Computed properties of ScZr5N6 (C2/m)

The starting structure is a calculated one from the Alexandria database (agm006127544).

Method
Our DFT code relaxed the cell in r2SCAN, with our DFT code's soft PAW datasets, plane waves to 500 eV, Gaussian smearing of 0.1 eV. That geometry also served for the hybrid HSE06 (our DFT code). A copy was also relaxed with PBEsol (our DFT code) and the machine-learned potential SevenNet-l3i5.

Computing times, on virtual CPUs of a shared AMD EPYC server
Method | k-points | One run
r2SCAN (our DFT code) | 7×7×6 | 84 s on 1 CPU
r2SCAN (VASP) | 7×7×6 | not given
PBEsol (our DFT code) | 7×7×6 | 56 s on 1 CPU
v2-sregTM (VASP) | 7×7×6 | not given
r2SCAN+D3(BJ) (our DFT code) | 7×7×6 | 42 s on 1 CPU
HSE06 (our DFT code) | 7×7×6 | 69 s on 6 CPUs
HISS (our DFT code) | 7×7×6 | 74 s on 6 CPUs
SevenNet-l3i5 | n/a | under 1 s on 1 CPU
One run is the wall time to compute the 12-atom cell from scratch, at fixed geometry with those k-points, plus any analysis of its bands, orbitals and charges, which differs between methods.

HSE06 tends to make a metal's bands too wide and its moments too large, so a GGA is often nearer to measurement. The density of states is a broadened average over interpolated bands, and can be 20% or more from the value at the Fermi level itself.

Structure
The crystal is monoclinic (C2/m). Its primitive cell in POSCAR format:
ScZr5N6
1.0
2.7982 -4.8477 -0.0029
2.7982 4.8477 -0.0029
-1.8676 0 5.2794
N Sc Zr
6 1 5
Direct
0.2474 0.2474 0.7537
0.7526 0.7526 0.2463
0.0828 0.4132 0.2491
0.9172 0.5868 0.7509
0.5868 0.9172 0.7509
0.4132 0.0828 0.2491
0 0 0
0.5 0.5 0.5
0.6666 0.3334 0
0.3334 0.6666 0
0.8353 0.1647 0.5
0.1647 0.8353 0.5

Properties
Property | r2SCAN | HSE06 | PBEsol | SevenNet-l3i5
Formation energy (eV/atom) | −2.008 | n/a | −1.981 | −1.774
Volume per atom (Å³) | 11.93 | n/a | 11.67 | 12.15
Bulk modulus (GPa) | n/a | n/a | 261 | 236
Density of states within 0.4 eV of E_F (states/eV per atom) | 0.28 | 0.24 | 0.28 | n/a
Shear modulus (GPa) | n/a | n/a | 167 | 125
Debye temperature from elasticity (K) | n/a | n/a | 714 | 625
Highest phonon at Γ (cm⁻¹) | n/a | n/a | 525 | 468

It has no band gap in r2SCAN, and the states at the Fermi level are mainly Zr d. It has none in HSE06 or HISS either.

Stability
At 0 K, PBEsol finds no imaginary vibration at the zone centre.